Crystal record: LiZn2ScO4 (I-42m)

LiZn2ScO4 was modelled from LiZn2AlO4 (I-42m) by replacing Al by Sc.

How was it computed?
r2SCAN: meta-GGA DFT (our DFT code), gave the structure
HSE06: hybrid DFT (our DFT code), relaxed for itself
PBEsol: plane-wave DFT (our DFT code), relaxed for itself

Computing times, on virtual CPUs of a shared Intel Xeon server
Method | k-points | One run
r2SCAN (our DFT code) | 8×8×8 | 91 s on 1 CPU
PBEsol (our DFT code) | 8×8×8 | 37 s on 1 CPU
r2SCAN+D3(BJ) (our DFT code) | 8×8×8 | 47 s on 1 CPU
DD-RSH-CAM (our DFT code) | 5×5×5 | 2.3 min on 1 CPU
HSE06 (our DFT code) | 4×4×4 | 89 s on 1 CPU
RPA@r2SCAN (VASP) | n/a | not given
One run is the wall time to compute the 8-atom cell from scratch, at fixed geometry with those k-points, plus any analysis of its bands, orbitals and charges, which differs between methods. One run of DD-RSH-CAM (our DFT code) leaves out the run for its permittivity. Semilocal runs correct the energies, forces and stresses of HSE06 (our DFT code) for a coarse k-mesh, and a single run's time leaves them out. The RPA's time for a cell covers about twenty starts of its program, on the primitive cell and several k-meshes, which count as one run.

The HSE06 k-mesh is coarse, which can put its gap about 0.05 eV off.

Where are the atoms?
data_LiZn2ScO4
_symmetry_space_group_name_H-M 'I-42m'
_symmetry_Int_Tables_number 121
_cell_length_a 4.548
_cell_length_b 4.548
_cell_length_c 9.222
_cell_angle_alpha 90
_cell_angle_beta 90
_cell_angle_gamma 90
loop_
_atom_site_label
_atom_site_fract_x
_atom_site_fract_y
_atom_site_fract_z
Li1 0 0 0
O1 0.2499 0.2499 0.1259
Sc1 0 0 0.5
Zn1 0 0.5 0.25

Li has 4 O at 1.98 Å; Sc has 4 O at 1.98 Å; Zn has 4 O at 1.97 Å.

What is known of its stability?
At 0 K, r2SCAN finds no imaginary vibration at the zone centre. The RPA's numerical error is about 5 meV per atom in a crystal with a clear gap and 15 in one without, or at times three times that, so it doesn't resolve smaller differences. In RPA@r2SCAN (VASP), at the r2SCAN geometry, this crystal's formation energy from the elements is −2.377 eV/atom.

What does the calculation predict?
Band gap (eV): r2SCAN gives 3.13, HSE06 gives 4.32, PBEsol gives 2.58
Formation energy (eV/atom): r2SCAN gives −2.344, HSE06 gives −2.249, PBEsol gives −2.177
Volume per atom (Å³): r2SCAN gives 11.92, HSE06 gives 12.04, PBEsol gives 11.85
Mean static permittivity: r2SCAN gives 8.0, PBEsol gives 8.5
Bulk modulus (GPa): HSE06 gives 107, PBEsol gives 107
Harmonic-mean electron mass (m_e): r2SCAN gives 0.411, HSE06 gives 0.413, PBEsol gives 0.400

In r2SCAN the gap is indirect; the valence edge is mainly O p and Zn d; the conduction edge is mainly O s, Zn s and Sc s. The hybrid DD-RSH-CAM in our DFT code disagrees on the band gap, giving 6.07 eV.